Relaxed structures: HfAsO4F

In HfAsO4F, one O atom in 16 (site 1 of 3) was replaced by N, Cl or Se. All runs used one cell of 28 atoms, in which the atoms and the lattice relaxed.

N substituting for O (site 1 of 3) in HfAsO4F (C2/m), 1 in 16, spin-polarized, relaxed in HSE06:
28
Lattice="0 -6.6742 0 2.4521 3.3371 6.183 -8.8012 0 -0.0161" pbc="T T T"
Hf -2.727 -3.337 0.739
Hf -7.135 0 0.653
O -7.321 -4.563 0.833
O -7.321 -2.111 0.833
O -2.949 -5.439 0.886
O -2.949 -1.235 0.886
F -4.918 -3.337 1.012
F -0.513 0 1.015
O -0.871 -3.337 1.607
O -5.306 0 1.598
As -8.03 -3.337 1.782
As -3.664 0 1.812
N -7.52 0 2.749
O -3.215 -3.337 2.795
O 1.255 -3.337 3.372
O -3.146 0 3.373
As -2.703 -3.337 4.355
As 1.699 0 4.427
O -1.07 -3.337 4.577
O -5.465 0 4.595
F -5.857 -3.337 5.118
F -1.423 0 5.161
O -3.419 -2.102 5.278
O -3.419 2.102 5.278
Hf 0.77 -3.337 5.447
O 0.972 -1.234 5.354
O 0.972 1.234 5.354
Hf -3.614 0 5.451

N substituting for O (site 1 of 3) in HfAsO4F (C2/m), 1 in 16, spin-polarized, relaxed in PBEsol:
28
Lattice="0 -6.6643 0 2.4688 3.3321 6.1769 -8.775 0 -0.0502" pbc="T T T"
Hf -7.122 0 0.607
Hf -2.718 -3.332 0.705
O -2.945 -5.432 0.847
O -7.299 -4.557 0.782
O -7.299 -2.107 0.782
O -2.945 -1.232 0.847
F -4.9 -3.332 1.005
F -0.515 0 1.029
O -0.893 -3.332 1.639
O -5.318 0 1.613
As -8.012 -3.332 1.764
As -3.656 0 1.813
N -7.489 0 2.688
O -3.241 -3.332 2.762
O 1.306 -3.332 3.382
O -3.076 0 3.365
As -2.669 -3.332 4.316
As 1.726 0 4.398
O -1.021 -3.332 4.52
O -5.399 0 4.536
F -5.825 -3.332 5.074
F -1.397 0 5.13
O -3.386 -2.098 5.273
O -3.386 2.098 5.273
O 0.991 -1.233 5.362
Hf -3.578 0 5.446
O 0.991 1.233 5.362
Hf 0.785 -3.332 5.456

N substituting for O (site 1 of 3) in HfAsO4F (C2/m), 1 in 16, spin-polarized, relaxed in r2SCAN:
28
Lattice="0 -6.6599 0 2.4559 3.3299 6.183 -8.7774 0 -0.031" pbc="T T T"
Hf -7.122 0 0.64
Hf -2.723 -3.33 0.731
O -7.315 -4.555 0.807
O -7.315 -2.105 0.807
O -2.955 -5.425 0.867
O -2.955 -1.234 0.867
F -4.913 -3.33 1.009
F -0.523 0 1.02
O -0.884 -3.33 1.639
O -5.307 0 1.617
As -8.013 -3.33 1.776
As -3.658 0 1.814
N -7.516 0 2.732
O -3.238 -3.33 2.788
O 1.292 -3.33 3.371
O -3.095 0 3.364
As -2.682 -3.33 4.338
As 1.711 0 4.418
O -1.042 -3.33 4.54
O -5.424 0 4.551
F -5.824 -3.33 5.101
F -1.4 0 5.15
O -3.387 -2.095 5.28
O -3.387 2.095 5.28
Hf 0.779 -3.33 5.448
O 0.994 -1.234 5.366
Hf -3.59 0 5.445
O 0.994 1.234 5.366

Cl substituting for O (site 1 of 3) in HfAsO4F (C2/m), 1 in 16, spin-polarized, relaxed in HSE06:
28
Lattice="0 -6.6213 0 2.5791 3.3107 6.3828 -8.8203 0 -0.192" pbc="T T T"
Hf -7.132 0 0.387
Hf -2.652 -3.311 0.688
F -0.53 0 0.728
O -3.008 -5.387 0.837
O -7.219 -4.576 0.829
O -7.219 -2.045 0.829
O -3.008 -1.235 0.837
F -4.845 -3.311 0.931
O -0.79 -3.311 1.636
O -5.385 0 1.583
As -7.973 -3.311 1.679
As -3.721 0 1.777
O -3.131 -3.311 2.798
Cl 0.356 0 2.919
O -3.18 0 3.346
O 1.356 -3.311 3.451
As -2.593 -3.311 4.343
As -6.86 0 4.425
O -0.966 -3.311 4.6
F -5.594 -3.311 4.996
O -5.283 0 5.021
O -3.265 -2.091 5.327
F -1.259 0 5.259
O -3.265 2.091 5.327
Hf 0.855 -3.311 5.47
Hf -3.379 0 5.533
O 1.157 -1.234 5.556
O 1.157 1.234 5.556

Cl substituting for O (site 1 of 3) in HfAsO4F (C2/m), 1 in 16, spin-polarized, relaxed in PBEsol:
28
Lattice="0 -6.6066 0 2.613 3.3033 6.3577 -8.8173 0 -0.2391" pbc="T T T"
Hf -7.139 0 0.333
Hf -2.643 -3.303 0.634
F -0.536 0 0.744
O -3.007 -5.381 0.772
O -7.197 -4.563 0.774
O -7.197 -2.043 0.774
O -3.007 -1.226 0.772
F -4.828 -3.303 0.921
O -0.807 -3.303 1.646
O -5.408 0 1.597
As -7.975 -3.303 1.652
As -3.728 0 1.762
O -3.16 -3.303 2.737
Cl 0.373 0 2.89
O -3.115 0 3.318
O 1.41 -3.303 3.465
As -2.564 -3.303 4.277
As -6.808 0 4.325
O -0.922 -3.303 4.513
F -5.555 -3.303 4.932
O -5.234 0 4.958
F -1.231 0 5.2
O -3.229 -2.083 5.296
O -3.229 2.083 5.296
Hf 0.85 -3.303 5.482
O 1.186 -1.234 5.534
Hf -3.341 0 5.521
O 1.186 1.234 5.534

Cl substituting for O (site 1 of 3) in HfAsO4F (C2/m), 1 in 16, spin-polarized, relaxed in r2SCAN:
28
Lattice="0 -6.6055 0 2.5902 3.3027 6.3803 -8.8031 0 -0.2142" pbc="T T T"
Hf -7.125 0 0.366
Hf -2.647 -3.303 0.672
F -0.536 0 0.731
O -3.008 -5.374 0.811
O -7.208 -4.565 0.801
O -7.208 -2.041 0.801
O -3.008 -1.232 0.811
F -4.839 -3.303 0.934
O -5.386 0 1.596
As -7.962 -3.303 1.67
O -0.8 -3.303 1.653
As -3.716 0 1.775
O -3.151 -3.303 2.782
Cl 0.34 0 2.919
O -3.131 0 3.333
O 1.393 -3.303 3.454
As -2.573 -3.303 4.319
As -6.823 0 4.382
O -0.94 -3.303 4.557
F -5.564 -3.303 4.971
O -5.247 0 4.985
F -1.238 0 5.249
O -3.233 -2.083 5.322
O -3.233 2.083 5.322
Hf 0.861 -3.303 5.472
Hf -3.352 0 5.535
O 1.178 -1.234 5.552
O 1.178 1.234 5.552

Se substituting for O (site 1 of 3) in HfAsO4F (C2/m), 1 in 16, relaxed in HSE06:
28
Lattice="0 -6.655 0 2.3311 3.3275 6.4783 -8.7061 0 0.1174" pbc="T T T"
F -0.476 0 0.616
Hf -6.948 0 0.655
O -7.251 -4.561 0.865
O -7.251 -2.094 0.865
Hf -2.8 -3.328 1.031
F -4.955 -3.328 1.155
O -3.032 -5.339 1.285
O -3.032 -1.316 1.285
O -0.859 -3.328 1.715
As -7.92 -3.328 1.831
O -5.339 0 1.848
As -3.674 0 2.1
Se 0.317 0 2.89
O -3.198 -3.328 3.145
O -7.337 -3.328 3.392
O -3.227 0 3.706
As -2.661 -3.328 4.686
As 1.513 0 4.76
O -1.013 -3.328 4.874
O -5.525 0 4.929
F -5.632 -3.328 5.252
Hf 0.948 -3.328 5.259
O -3.335 -2.102 5.668
O 0.945 -1.299 5.723
F -1.462 0 5.652
O 0.945 1.299 5.723
O -3.335 2.102 5.668
Hf -3.656 0 5.76

Se substituting for O (site 1 of 3) in HfAsO4F (C2/m), 1 in 16, relaxed in PBEsol:
28
Lattice="0 -6.6335 0 2.3763 3.3167 6.4358 -8.6903 0 0.0504" pbc="T T T"
Hf -6.928 0 0.592
F -0.486 0 0.676
O -7.225 -4.547 0.805
O -7.225 -2.086 0.805
Hf -2.752 -3.317 0.911
F -4.913 -3.317 1.097
O -3.009 -5.329 1.171
O -3.009 -1.305 1.171
As -7.904 -3.317 1.805
O -0.871 -3.317 1.778
O -5.34 0 1.813
As -3.656 0 2.033
Se 0.329 0 2.873
O -3.223 -3.317 3.036
O -7.269 -3.317 3.365
O -3.144 0 3.634
As -2.628 -3.317 4.568
As 1.571 0 4.722
O -0.967 -3.317 4.771
O -5.443 0 4.819
F -5.61 -3.317 5.18
Hf 0.953 -3.317 5.293
F -1.415 0 5.519
O -3.296 -2.093 5.59
O -3.296 2.093 5.59
O 0.974 -1.278 5.744
Hf -3.592 0 5.697
O 0.974 1.278 5.744

Se substituting for O (site 1 of 3) in HfAsO4F (C2/m), 1 in 16, relaxed in r2SCAN:
28
Lattice="0 -6.6382 0 2.3554 3.3191 6.4576 -8.6829 0 0.0761" pbc="T T T"
Hf -6.931 0 0.625
F -0.489 0 0.644
O -7.236 -4.552 0.83
O -7.236 -2.087 0.83
Hf -2.766 -3.319 0.964
F -4.929 -3.319 1.12
O -3.018 -5.331 1.215
O -3.018 -1.307 1.215
As -7.897 -3.319 1.814
O -0.863 -3.319 1.764
O -5.33 0 1.832
As -3.656 0 2.058
Se 0.314 0 2.901
O -3.215 -3.319 3.088
O -7.274 -3.319 3.368
O -3.167 0 3.657
As -2.637 -3.319 4.619
As 1.544 0 4.746
O -0.983 -3.319 4.807
O -5.47 0 4.857
F -5.599 -3.319 5.211
Hf 0.955 -3.319 5.276
O -3.296 -2.093 5.623
F -1.425 0 5.578
O -3.296 2.093 5.623
O 0.97 -1.285 5.744
Hf -3.608 0 5.718
O 0.97 1.285 5.744
